Relaxed structures: KNaMnH6

In KNaMnH6, every K atom was replaced by Rb, Ag, Cs or Tl. Each began in the structure of KNaMnH6, and the atoms and the lattice relaxed within its symmetry.

KNaMnH6 (F-43m), spin-polarized, relaxed in WC (GPAW):
{"group": "F-43m", "cell": {"a": 7.729}, "sites": [["H", "24f", 0, 0, 0.2121], ["K", "4c", 0.25, 0.25, 0.25], ["Mn", "4a", 0, 0, 0], ["Na", "4d", 0.25, 0.25, 0.75]]}

RbNaMnH6 (F-43m), spin-polarized, unstable to distortion according to a learned potential, relaxed in WC (GPAW):
{"group": "F-43m", "cell": {"a": 7.977}, "sites": [["H", "24f", 0, 0, 0.2057], ["Mn", "4a", 0, 0, 0], ["Na", "4d", 0.25, 0.25, 0.75], ["Rb", "4c", 0.25, 0.25, 0.25]]}

NaAgMnH6 (F-43m), spin-polarized, unstable to distortion according to a learned potential, relaxed in WC (GPAW):
{"group": "F-43m", "cell": {"a": 6.822}, "sites": [["Ag", "4c", 0.25, 0.25, 0.25], ["H", "24f", 0, 0, 0.2399], ["Mn", "4a", 0, 0, 0], ["Na", "4d", 0.25, 0.25, 0.75]]}

CsNaMnH6 (F-43m), spin-polarized, unstable to distortion according to a learned potential, relaxed in WC (GPAW):
{"group": "F-43m", "cell": {"a": 8.3}, "sites": [["Cs", "4c", 0.25, 0.25, 0.25], ["H", "24f", 0, 0, 0.1979], ["Mn", "4a", 0, 0, 0], ["Na", "4d", 0.25, 0.25, 0.75]]}

NaTlMnH6 (F-43m), spin-polarized, not the ground state, unstable to distortion according to a learned potential, relaxed in WC (GPAW):
{"group": "F-43m", "cell": {"a": 7.489}, "sites": [["H", "24f", 0, 0, 0.2194], ["Mn", "4a", 0, 0, 0], ["Na", "4d", 0.25, 0.25, 0.75], ["Tl", "4c", 0.25, 0.25, 0.25]]}

RbNaMnH6 (F-43m), held on the lattice of KNaMnH6, spin-polarized, relaxed in PBEsol (VASP):
{"group": "F-43m", "cell": {"a": 7.716}, "sites": [["H", "24f", 0, 0, 0.2121], ["Mn", "4a", 0, 0, 0], ["Na", "4d", 0.25, 0.25, 0.75], ["Rb", "4c", 0.25, 0.25, 0.25]]}

RbNaMnH6 (F-43m), held on the lattice of KNaMnH6, spin-polarized, relaxed in WC (GPAW):
{"group": "F-43m", "cell": {"a": 7.729}, "sites": [["H", "24f", 0, 0, 0.2117], ["Mn", "4a", 0, 0, 0], ["Na", "4d", 0.25, 0.25, 0.75], ["Rb", "4c", 0.25, 0.25, 0.25]]}
